Relaxed structures from a DFT study of interstitial As in AlF3 (R-3c)

They can include metastable forms and reference structures, such as a clean host or a free molecule. Learned potentials proposed many of the starting structures, and made any amorphous part.

A periodic cell (16 Al, 1 As and 48 F atoms, charge -3), relaxed in HSE06:
65
Lattice="-4.884 -8.4593 0 -9.768 0 0 -4.884 -2.8198 -8.323" pbc="T T T"
Al -17.114 -7.106 -8.321
Al -12.19 -7.035 -8.255
Al -4.912 -2.805 -8.216
F -11.034 -4.008 -7.844
F -13.67 -7.773 -7.437
F -8.657 -3.989 -7.35
F -16.122 -8.199 -7.31
F -8.812 -7.36 -7.347
F -6.913 -5.71 -7.254
F -13.809 -4.016 -7.252
F -9.407 -9.816 -7.248
F -11.137 -8.067 -7.235
F -6.344 -3.165 -7.182
F -14.495 -10.167 -7.139
F -12.187 -5.819 -7.006
F -12.045 -2.433 -6.611
Al -14.716 -8.632 -6.266
Al -7.343 -4.286 -6.209
Al -9.696 -8.433 -6.143
Al -12.445 -4.02 -6.046
F -8.115 -8.361 -5.316
F -15.067 -7.146 -5.322
F -10.934 -9.341 -5.19
F -13.283 -8.902 -5.203
F -8.456 -5.252 -5.186
F -5.989 -4.739 -5.168
F -10.892 -4.534 -5.207
F -7.757 -2.86 -5.169
F -15.636 -9.543 -5.079
F -10.19 -6.999 -5.122
F -13.304 -5.51 -4.994
As -3.927 -2.699 -4.405
Al -4.989 -5.834 -4.104
Al -9.901 -5.546 -4.118
Al -7.36 -1.452 -4.117
Al -7.275 -9.532 -3.966
F -6.602 -6.221 -3.396
F -9.502 -4.063 -3.185
F -11.825 -8.502 -3.079
F -13.744 -6.941 -3.054
F -11.35 -5.988 -3.106
F -8.803 -1.699 -3.052
F -6.188 -8.427 -3.002
F -6.54 -2.546 -2.985
F -8.357 -8.518 -2.933
F -8.94 -6.334 -2.873
F -11.232 -2.349 -2.882
F -4.938 -4.793 -2.644
Al -4.848 -3.002 -2.252
Al -7.393 -7.171 -2.11
Al -12.271 -7.129 -2.042
Al -9.812 -2.764 -1.997
F -4.833 -1.357 -1.473
F -10.815 -7.497 -1.052
F -7.445 -5.532 -1.148
F -3.408 -3.296 -1.102
F -13.249 -8.172 -0.952
F -12.645 -5.731 -1.005
F -10.768 -3.949 -0.987
F -8.407 -3.206 -0.994
F -5.92 -7.389 -0.924
F -10.226 -1.418 -0.898
F -5.898 -3.554 -0.81
F -8.302 -7.837 -0.713
Al -4.9 -0.196 -0.087

A periodic cell (16 Al, 1 As and 48 F atoms, charge +3), relaxed in DD-RSH-CAM:
65
Lattice="-4.884 -8.4593 0 -9.768 0 0 -4.884 -2.8198 -8.323" pbc="T T T"
F -13.634 -7.495 -7.364
F -7.055 -5.638 -7.365
F -13.629 -3.798 -7.363
F -9.383 -9.849 -7.337
F -11.225 -8.137 -7.341
F -8.821 -7.398 -7.336
F -14.49 -9.88 -7.215
F -16.125 -8.001 -7.22
F -11.941 -5.702 -7.215
F -8.699 -3.705 -7.216
F -11.132 -3.348 -7.221
F -6.257 -3.22 -7.216
Al -9.812 -8.462 -6.378
Al -14.677 -8.385 -6.301
Al -12.333 -4.251 -6.304
Al -7.31 -4.291 -6.306
F -10.751 -9.52 -5.291
F -8.432 -8.743 -5.285
F -10.263 -7.124 -5.29
F -13.295 -9.018 -5.241
F -14.899 -7.062 -5.205
F -8.55 -5.171 -5.246
F -13.356 -5.105 -5.197
F -6.056 -4.749 -5.202
F -12.47 -2.74 -5.246
F -15.739 -9.394 -5.072
F -10.914 -4.66 -5.07
F -7.668 -2.863 -5.067
As -9.804 -2.829 -4.602
Al -12.039 -9.774 -4.221
Al -7.556 -9.733 -4.224
Al -9.835 -5.88 -4.223
Al -4.927 -5.642 -4.142
F -9.432 -4.077 -3.259
F -11.079 -2.521 -3.253
F -8.909 -1.876 -3.25
F -11.944 -8.418 -3.185
F -8.708 -6.638 -3.187
F -3.894 -1.876 -3.189
F -7.104 -8.537 -3.054
F -13.563 -6.548 -3.137
F -6.279 -6.172 -3.142
F -11.101 -6.08 -3.058
F -4.711 -4.211 -3.135
F -6.342 -2.309 -3.059
Al -12.268 -7.05 -2.058
Al -7.359 -7.04 -2.059
Al -4.92 -2.835 -2.059
Al -9.815 -2.816 -1.768
F -13.377 -8.078 -1.132
F -7.694 -5.562 -1.137
F -3.477 -3.284 -1.132
F -8.463 -7.936 -1.011
F -10.935 -7.555 -1.014
F -6.023 -7.458 -0.996
F -12.571 -5.682 -0.998
F -10.842 -3.913 -1.037
F -5.956 -3.775 -0.995
F -8.355 -3.168 -1.032
F -10.245 -1.379 -1.032
F -5.144 -1.426 -1.018
Al -9.811 -8.461 -0.01
Al -4.934 -8.401 -0.004
Al -7.317 -4.256 -0.005
Al -2.533 -4.267 -0.005

A periodic cell (16 Al, 1 As and 48 F atoms, charge +2, net moment 1 μB), relaxed in DD-RSH-CAM:
65
Lattice="-4.884 -8.4593 0 -9.768 0 0 -4.884 -2.8198 -8.323" pbc="T T T"
Al -19.508 -11.258 -8.318
Al -14.684 -11.265 -8.319
Al -17.091 -7.084 -8.318
Al -12.21 -7.049 -8.237
F -14.351 -9.87 -7.292
F -9.448 -9.87 -7.292
F -16.034 -8.033 -7.293
F -11.131 -8.024 -7.27
F -13.593 -7.498 -7.269
F -8.699 -7.493 -7.294
F -7.022 -5.653 -7.314
F -11.907 -5.628 -7.269
F -13.583 -3.787 -7.293
F -8.709 -3.782 -7.319
F -6.247 -3.257 -7.318
F -11.15 -3.248 -7.294
Al -14.685 -8.473 -6.267
Al -9.74 -8.48 -6.268
Al -12.207 -4.195 -6.268
Al -7.327 -4.23 -6.35
F -8.444 -5.174 -5.256
F -5.95 -4.721 -5.253
F -7.587 -2.788 -5.258
F -15.723 -9.427 -5.206
F -10.819 -9.425 -5.205
F -13.317 -8.879 -5.21
F -8.394 -8.902 -5.207
F -14.965 -7.063 -5.205
F -10.073 -7.092 -5.214
F -13.242 -5.177 -5.213
F -10.848 -4.656 -5.204
F -12.513 -2.817 -5.208
Al -17.094 -9.868 -4.194
Al -12.221 -9.77 -4.247
Al -14.56 -5.678 -4.245
Al -9.85 -5.7 -4.247
F -11.934 -8.471 -3.125
F -7.049 -8.45 -3.137
F -13.577 -6.582 -3.128
F -8.608 -6.449 -3.133
F -11.121 -6.103 -3.129
F -6.271 -6.054 -3.13
F -9.44 -4.232 -3.13
As -7.334 -4.226 -3.132
F -4.754 -4.23 -3.13
F -11.12 -2.358 -3.136
F -6.269 -2.405 -3.136
F -8.606 -2.015 -3.132
F -3.809 -1.878 -3.136
Al -12.211 -7.05 -2.07
Al -7.337 -7.148 -2.018
Al -9.851 -2.759 -2.016
Al -4.791 -2.781 -2.018
F -13.277 -8.015 -1.055
F -8.432 -8.038 -1.051
F -10.84 -7.49 -1.056
F -5.936 -7.491 -1.058
F -12.514 -5.64 -1.058
F -10.848 -3.801 -1.057
F -10.072 -1.365 -1.053
F -5.196 -1.393 -1.061
F -7.588 -5.668 -1.008
F -5.95 -3.735 -1.01
F -8.445 -3.283 -1.005
F -3.474 -3.28 -1.048

A periodic cell (16 Al, 1 As and 48 F atoms, charge +1), relaxed in DD-RSH-CAM:
65
Lattice="-4.884 -8.4593 0 -9.768 0 0 -4.884 -2.8198 -8.323" pbc="T T T"
Al -12.211 -7.049 -8.279
F -14.357 -9.87 -7.291
F -9.466 -9.87 -7.292
F -16.024 -8.018 -7.295
F -8.695 -7.5 -7.294
F -7.036 -5.641 -7.343
F -13.579 -3.78 -7.293
F -8.69 -3.776 -7.349
F -11.141 -3.263 -7.293
F -6.251 -3.277 -7.347
F -11.134 -8.004 -7.242
F -13.574 -7.505 -7.238
F -11.92 -5.64 -7.241
Al -14.671 -8.471 -6.262
Al -9.748 -8.47 -6.263
Al -12.212 -4.207 -6.263
Al -7.327 -4.23 -6.307
F -8.517 -5.23 -5.387
F -5.868 -4.755 -5.379
F -7.598 -2.699 -5.387
F -15.728 -9.428 -5.211
F -10.807 -9.411 -5.193
F -13.322 -8.874 -5.179
F -8.391 -8.907 -5.212
F -14.961 -7.081 -5.194
F -10.075 -7.098 -5.184
F -13.238 -5.177 -5.185
F -10.867 -4.653 -5.193
F -12.511 -2.813 -5.211
Al -17.094 -9.868 -4.183
Al -12.21 -9.804 -4.248
Al -14.595 -5.671 -4.245
Al -9.826 -5.674 -4.249
F -11.953 -8.473 -3.127
F -7.068 -8.448 -3.134
F -13.568 -6.567 -3.132
F -8.596 -6.428 -3.132
F -11.11 -6.12 -3.132
F -6.239 -6.107 -3.127
F -9.504 -4.231 -3.129
As -7.339 -4.226 -3.144
F -4.773 -4.23 -3.13
F -6.237 -2.352 -3.136
F -11.11 -2.34 -3.132
F -8.595 -2.035 -3.131
F -3.799 -1.893 -3.132
Al -12.211 -7.05 -2.08
Al -7.325 -7.115 -2.016
Al -9.828 -2.785 -2.013
Al -4.825 -2.788 -2.017
F -8.437 -8.042 -1.082
F -10.845 -7.49 -1.05
F -5.924 -7.506 -1.068
F -12.511 -5.644 -1.054
F -10.868 -3.805 -1.069
F -3.469 -3.281 -1.076
F -10.074 -1.358 -1.082
F -5.192 -1.376 -1.072
F -13.275 -8.01 -1.05
F -7.599 -5.758 -0.88
F -5.868 -3.702 -0.884
F -8.519 -3.228 -0.874
Al -14.632 -8.449 0
Al -9.787 -8.447 -0.001
Al -12.212 -4.253 0

A periodic cell (16 Al, 1 As and 48 F atoms, net moment 1 μB), relaxed in DD-RSH-CAM:
65
Lattice="-4.884 -8.4593 0 -9.768 0 0 -4.884 -2.8198 -8.323" pbc="T T T"
F -14.217 -9.759 -7.552
F -13.565 -7.292 -7.462
F -11.855 -5.574 -7.409
F -6.254 -3.364 -7.351
F -9.578 -9.897 -7.341
F -15.995 -8.041 -7.335
F -11.166 -7.991 -7.255
F -8.694 -7.587 -7.327
F -7.119 -5.682 -7.282
F -13.554 -3.755 -7.333
F -8.72 -3.748 -7.289
F -11.125 -3.144 -7.173
Al -14.44 -8.343 -6.488
Al -9.776 -8.508 -6.265
Al -12.241 -4.249 -6.275
Al -7.347 -4.247 -6.275
F -12.953 -8.76 -5.426
F -14.884 -6.983 -5.395
F -8.416 -9.037 -5.27
F -13.298 -5.257 -5.296
F -7.576 -2.787 -5.298
F -10.003 -7.086 -5.233
F -8.442 -5.134 -5.201
F -10.887 -4.729 -5.247
F -5.993 -4.696 -5.227
F -10.73 -9.492 -5.135
F -12.721 -2.976 -5.101
As -15.35 -9.691 -4.901
Al -14.667 -5.675 -4.225
Al -9.804 -5.665 -4.198
Al -7.294 -1.432 -4.205
Al -2.727 -1.585 -4.01
F -14.797 -8.684 -3.602
F -13.559 -6.543 -3.168
F -11.15 -6.197 -3.188
F -6.261 -6.208 -3.202
F -4.639 -4.25 -3.174
F -8.674 -2.082 -3.224
F -11.99 -8.532 -3.118
F -7.358 -8.531 -3.116
F -8.715 -6.527 -3.119
F -9.647 -4.264 -3.141
F -6.347 -2.453 -3.074
F -4.092 -1.837 -3.07
F -11.422 -2.498 -2.789
Al -12.246 -7.079 -2.127
Al -7.373 -7.096 -2.12
Al -9.805 -2.884 -2.071
Al -4.967 -2.899 -2.048
F -8.31 -3.32 -1.188
F -8.469 -8.077 -1.112
F -13.337 -7.971 -1.073
F -10.904 -7.586 -1.078
F -6.024 -7.609 -1.105
F -12.464 -5.649 -1.097
F -3.525 -3.316 -1.077
F -9.97 -1.466 -1.059
F -7.582 -5.694 -1.045
F -5.882 -3.945 -1.049
F -10.76 -3.825 -0.924
F -5.269 -1.512 -0.939
Al -7.266 -4.223 -0.079
Al -9.793 -0.031 -0.055
Al -12.213 -4.269 -0.02
Al -4.909 -0.012 -0.033

A periodic cell (16 Al, 1 As and 48 F atoms, charge -2, net moment 1 μB), relaxed in DD-RSH-CAM:
65
Lattice="-4.884 -8.4593 0 -9.768 0 0 -4.884 -2.8198 -8.323" pbc="T T T"
Al -7.381 -7.069 -8.299
F -14.208 -9.681 -7.734
F -13.637 -7.36 -7.377
F -13.627 -3.844 -7.364
F -6.283 -3.363 -7.384
F -11.238 -3.308 -7.416
F -9.555 -9.937 -7.298
F -16.056 -7.964 -7.257
F -11.144 -8.024 -7.328
F -8.746 -7.61 -7.33
F -11.905 -5.647 -7.334
F -8.728 -3.679 -7.299
F -7.258 -5.635 -7.238
Al -14.542 -8.44 -6.344
Al -12.288 -4.243 -6.277
Al -9.807 -8.53 -6.221
Al -7.39 -4.152 -6.232
F -12.912 -8.676 -5.585
F -10.006 -7.029 -5.279
F -13.354 -5.303 -5.309
F -6.025 -4.732 -5.258
F -7.483 -2.71 -5.276
F -8.402 -8.956 -5.24
F -14.952 -7.069 -5.227
F -10.971 -4.783 -5.236
F -12.895 -2.999 -5.171
As -10.35 -1.87 -5.249
F -10.781 -9.402 -5.135
F -8.493 -5.029 -5.142
Al -9.842 -5.657 -4.188
Al -4.922 -5.666 -4.215
Al -12.529 -9.699 -4.121
Al -2.532 -1.527 -4.123
F -13.91 -8.79 -3.492
F -7.085 -8.486 -3.167
F -8.716 -6.605 -3.181
F -11.205 -6.17 -3.215
F -6.281 -6.121 -3.163
F -4.688 -4.204 -3.212
F -11.725 -8.453 -3.089
F -13.584 -6.439 -3.081
F -8.543 -2.442 -3.088
F -6.284 -2.303 -3.105
F -3.907 -1.824 -3.096
F -9.731 -4.403 -2.982
F -11.401 -2.5 -2.763
Al -12.248 -7.082 -2.132
Al -7.355 -7.098 -2.145
Al -9.842 -2.904 -2.054
Al -4.973 -2.814 -2.125
F -8.422 -8.117 -1.186
F -10.878 -7.515 -1.095
F -5.991 -7.537 -1.085
F -7.615 -5.687 -1.081
F -12.442 -5.646 -1.061
F -6.002 -3.815 -1.088
F -3.594 -3.355 -1.075
F -9.989 -1.412 -1.113
F -13.298 -7.964 -1.025
F -8.447 -3.336 -1.009
F -5.186 -1.452 -0.999
F -10.839 -3.743 -0.846
Al -9.791 -8.42 -0.061
Al -9.795 -0.032 -0.057
Al -7.338 -4.252 -0.031

A periodic cell (16 Al, 1 As and 48 F atoms, charge -3), relaxed in DD-RSH-CAM:
65
Lattice="-4.884 -8.4593 0 -9.768 0 0 -4.884 -2.8198 -8.323" pbc="T T T"
Al -12.119 -6.936 -8.188
Al -4.976 -2.824 -8.204
F -8.818 -7.469 -7.377
F -16.078 -8.017 -7.323
F -13.564 -7.609 -7.275
F -7.19 -5.654 -7.282
F -8.902 -3.894 -7.266
F -14.514 -9.97 -7.246
F -9.571 -9.826 -7.233
F -11.12 -7.959 -7.19
F -13.702 -3.82 -7.218
F -6.388 -3.311 -7.207
F -12.027 -5.632 -7.005
F -11.248 -3.162 -6.781
Al -14.706 -8.55 -6.3
Al -7.5 -4.274 -6.214
Al -9.696 -8.433 -6.076
Al -12.454 -4.133 -5.924
F -15.844 -9.514 -5.428
F -15.065 -7.136 -5.296
F -11.001 -9.274 -5.157
F -13.398 -9.007 -5.168
F -8.236 -8.18 -5.219
F -6.172 -4.842 -5.16
F -7.69 -2.85 -5.178
F -10.256 -6.976 -5.122
F -13.485 -5.407 -5.108
F -8.583 -5.169 -5.133
F -11.022 -4.653 -4.934
As -3.739 -2.506 -4.477
Al -5.099 -5.84 -4.107
Al -7.388 -1.434 -4.108
Al -9.92 -5.636 -4.035
Al -16.632 -9.562 -3.875
F -15.271 -8.679 -3.35
F -6.513 -6.409 -3.189
F -12.04 -8.478 -3.064
F -13.708 -6.684 -3.055
F -6.358 -2.386 -3.061
F -11.301 -6.099 -3.03
F -9.497 -4.272 -2.962
F -8.67 -1.984 -3.027
F -8.9 -6.55 -2.941
F -5.075 -4.598 -2.869
F -11.072 -2.441 -2.878
F -7.682 -8.586 -2.696
Al -4.791 -2.901 -2.306
Al -12.344 -7.102 -2.014
Al -7.529 -7.063 -1.885
Al -9.731 -2.844 -1.915
F -4.569 -1.384 -1.459
F -3.451 -3.425 -1.194
F -13.434 -7.978 -0.956
F -10.932 -7.402 -1.013
F -12.608 -5.693 -0.995
F -7.495 -5.511 -1.029
F -6.103 -7.552 -0.915
F -10.81 -3.83 -0.9
F -5.895 -3.58 -0.863
F -8.395 -3.252 -0.88
F -10.094 -1.446 -0.886
F -8.571 -7.785 -0.73
F -6.576 -1.165 -0.533
Al -2.518 -4.269 -0.005
Al -5.248 -0.223 -0.015

A periodic cell (16 Al and 48 F atoms), relaxed in DD-RSH-CAM:
64
Lattice="-4.884 -8.4593 0 -9.768 0 0 -4.884 -2.8198 -8.323" pbc="T T T"
F -14.404 -9.868 -7.289
F -9.469 -9.865 -7.292
F -16.028 -7.986 -7.265
F -11.134 -8.016 -7.293
F -13.579 -7.525 -7.307
F -8.701 -7.499 -7.293
F -11.934 -5.66 -7.263
F -7.051 -5.628 -7.305
F -13.558 -3.77 -7.305
F -8.669 -3.743 -7.291
F -11.118 -3.312 -7.294
F -6.229 -3.275 -7.266
Al -14.653 -8.46 -6.247
Al -9.768 -8.459 -6.247
Al -12.209 -4.23 -6.247
Al -7.326 -4.229 -6.247
F -15.728 -9.394 -5.188
F -10.838 -9.421 -5.207
F -13.28 -8.934 -5.229
F -8.399 -8.905 -5.207
F -14.902 -7.05 -5.207
F -10.066 -7.05 -5.208
F -8.422 -5.181 -5.228
F -13.302 -5.15 -5.202
F -10.86 -4.692 -5.191
F -5.98 -4.714 -5.205
F -12.483 -2.802 -5.231
F -7.599 -2.829 -5.191
Al -12.21 -9.868 -4.167
Al -14.652 -5.64 -4.165
Al -9.767 -5.64 -4.167
Al -12.211 -1.411 -4.167
F -7.054 -8.479 -3.101
F -11.935 -8.447 -3.143
F -13.557 -6.565 -3.126
F -8.674 -6.59 -3.143
F -11.112 -6.098 -3.104
F -6.234 -6.128 -3.129
F -9.473 -4.23 -3.125
F -4.633 -4.23 -3.124
F -11.136 -2.371 -3.127
F -6.257 -2.344 -3.104
F -8.695 -1.86 -3.127
F -3.812 -1.886 -3.146
Al -7.325 -7.051 -2.085
Al -12.209 -7.048 -2.085
Al -9.768 -2.82 -2.086
Al -4.885 -2.82 -2.085
F -13.307 -7.998 -1.065
F -7.597 -5.622 -1.068
F -3.513 -3.296 -1.066
F -8.418 -7.97 -1.04
F -10.864 -7.534 -1.043
F -5.976 -7.507 -1.026
F -12.487 -5.652 -1.026
F -10.837 -3.783 -1.042
F -5.955 -3.756 -1.024
F -8.399 -3.264 -1.042
F -10.068 -1.411 -1.043
F -5.134 -1.41 -1.045
Al -14.652 -8.458 -0.005
Al -9.768 -8.459 -0.005
Al -12.211 -4.23 -0.005
Al -7.325 -4.23 -0.005

A periodic cell (16 Al, 1 As and 48 F atoms, charge -1), relaxed in HSE06:
65
Lattice="-4.884 -8.4593 0 -9.768 0 0 -4.884 -2.8198 -8.323" pbc="T T T"
F -14.133 -9.747 -7.614
F -9.416 -9.888 -7.358
F -11.778 -5.609 -7.355
F -13.637 -3.888 -7.354
F -6.321 -3.223 -7.362
F -16.09 -8.121 -7.331
F -11.195 -8.108 -7.316
F -8.776 -7.435 -7.318
F -13.62 -7.297 -7.346
F -6.99 -5.656 -7.295
F -8.779 -3.834 -7.282
F -11.199 -3.097 -7.224
Al -14.551 -8.407 -6.376
Al -9.784 -8.492 -6.274
Al -12.271 -4.247 -6.268
Al -7.336 -4.234 -6.273
F -12.903 -8.656 -5.372
F -8.378 -8.875 -5.282
F -15.066 -6.999 -5.335
F -13.251 -5.367 -5.275
F -5.905 -4.602 -5.25
F -7.593 -2.806 -5.278
F -10.704 -9.556 -5.192
F -10.167 -7.063 -5.241
F -8.385 -5.242 -5.207
F -10.862 -4.642 -5.246
F -12.893 -2.966 -5.173
As -15.174 -10.098 -4.981
Al -12.209 -9.865 -4.206
Al -14.678 -5.681 -4.213
Al -9.823 -5.647 -4.198
Al -2.628 -1.515 -4.115
F -14.723 -8.874 -3.636
F -7.22 -8.465 -3.171
F -11.25 -6.037 -3.181
F -6.35 -6.04 -3.189
F -6.244 -2.51 -3.192
F -11.816 -8.495 -3.126
F -13.646 -6.662 -3.146
F -8.827 -6.646 -3.115
F -9.504 -4.273 -3.121
F -4.495 -4.274 -3.146
F -4.019 -1.749 -3.09
F -8.477 -2.063 -2.984
F -11.469 -2.562 -2.76
Al -12.253 -7.073 -2.13
Al -7.381 -7.079 -2.132
Al -9.821 -2.853 -2.09
Al -4.929 -2.868 -2.084
F -8.387 -8.185 -1.116
F -13.255 -8.107 -1.077
F -5.947 -7.461 -1.118
F -10.84 -7.45 -1.095
F -12.629 -5.656 -1.08
F -7.714 -5.676 -1.067
F -5.912 -3.946 -1.081
F -10.757 -3.931 -0.963
F -8.384 -3.257 -1.025
F -3.516 -3.214 -1.03
F -5.355 -1.466 -0.989
F -10.141 -1.448 -1.046
Al -14.678 -8.478 -0.068
Al -9.787 -8.45 -0.043
Al -12.227 -4.263 -0.018
Al -7.316 -4.239 -0.04

A periodic cell (16 Al, 1 As and 48 F atoms, charge -1), relaxed in DD-RSH-CAM:
65
Lattice="-4.884 -8.4593 0 -9.768 0 0 -4.884 -2.8198 -8.323" pbc="T T T"
F -14.241 -9.731 -7.641
F -13.573 -7.374 -7.37
F -11.892 -5.587 -7.384
F -9.57 -9.885 -7.348
F -16.034 -8.013 -7.33
F -11.149 -7.984 -7.28
F -8.717 -7.56 -7.335
F -7.141 -5.656 -7.289
F -13.572 -3.764 -7.343
F -8.712 -3.719 -7.295
F -6.259 -3.343 -7.35
F -11.142 -3.178 -7.217
Al -14.545 -8.406 -6.399
Al -9.783 -8.491 -6.261
Al -12.267 -4.241 -6.266
Al -7.352 -4.226 -6.27
F -12.934 -8.712 -5.393
F -8.422 -8.984 -5.288
F -14.946 -7.016 -5.332
F -13.322 -5.283 -5.3
F -7.491 -2.794 -5.277
F -10.742 -9.453 -5.152
F -10.016 -7.056 -5.235
F -8.457 -5.112 -5.202
F -10.925 -4.747 -5.245
F -5.995 -4.717 -5.241
F -12.798 -2.979 -5.144
As -15.18 -10.052 -4.975
Al -12.223 -9.863 -4.205
Al -14.679 -5.69 -4.223
Al -9.819 -5.636 -4.193
Al -2.623 -1.518 -4.104
F -14.723 -8.893 -3.632
F -7.296 -8.466 -3.18
F -13.583 -6.571 -3.162
F -11.17 -6.169 -3.184
F -6.271 -6.161 -3.178
F -4.631 -4.267 -3.168
F -11.962 -8.508 -3.113
F -8.729 -6.514 -3.122
F -9.65 -4.261 -3.119
F -6.237 -2.394 -3.148
F -3.97 -1.845 -3.091
F -8.487 -2.131 -3.023
F -11.421 -2.441 -2.723
Al -12.256 -7.077 -2.13
Al -7.371 -7.091 -2.135
Al -4.936 -2.869 -2.088
Al -9.818 -2.849 -2.082
F -8.456 -8.095 -1.149
F -13.334 -7.977 -1.069
F -10.908 -7.578 -1.098
F -6.016 -7.594 -1.111
F -12.491 -5.653 -1.094
F -5.959 -3.858 -1.081
F -8.409 -3.366 -1.081
F -3.554 -3.327 -1.067
F -7.58 -5.701 -1.042
F -9.983 -1.457 -1.025
F -5.238 -1.482 -0.972
F -10.797 -3.82 -0.934
Al -9.797 -0.021 -0.054
Al -9.788 -8.45 -0.047
Al -12.225 -4.259 -0.021
Al -7.312 -4.237 -0.048
